Relaxed structures: MgTe

In MgTe, every Te atom was replaced by S or Se. Each began in the structure of MgTe, and the atoms and the lattice relaxed within its symmetry.

MgTe (P63mc), relaxed in rSCAN (GPAW):
{"group": "P6_3mc", "cell": {"a": 4.577, "c": 7.459}, "sites": [["Mg", "2b", "1/3", "2/3", 0.997], ["Te", "2b", "1/3", "2/3", 0.373]]}

MgTe (P63mc), relaxed in optB88-vdW (SIESTA):
{"group": "P6_3mc", "cell": {"a": 4.589, "c": 7.499}, "sites": [["Mg", "2b", "1/3", "2/3", 0.9973], ["Te", "2b", "1/3", "2/3", 0.3727]]}

MgSe (P63mc), relaxed in rSCAN (GPAW):
{"group": "P6_3mc", "cell": {"a": 4.22, "c": 6.811}, "sites": [["Mg", "2b", "1/3", "2/3", 0.9956], ["Se", "2b", "1/3", "2/3", 0.3744]]}

MgSe (P63mc), relaxed in optB88-vdW (SIESTA):
{"group": "P6_3mc", "cell": {"a": 4.256, "c": 6.885}, "sites": [["Mg", "2b", "1/3", "2/3", 0.9959], ["Se", "2b", "1/3", "2/3", 0.3741]]}
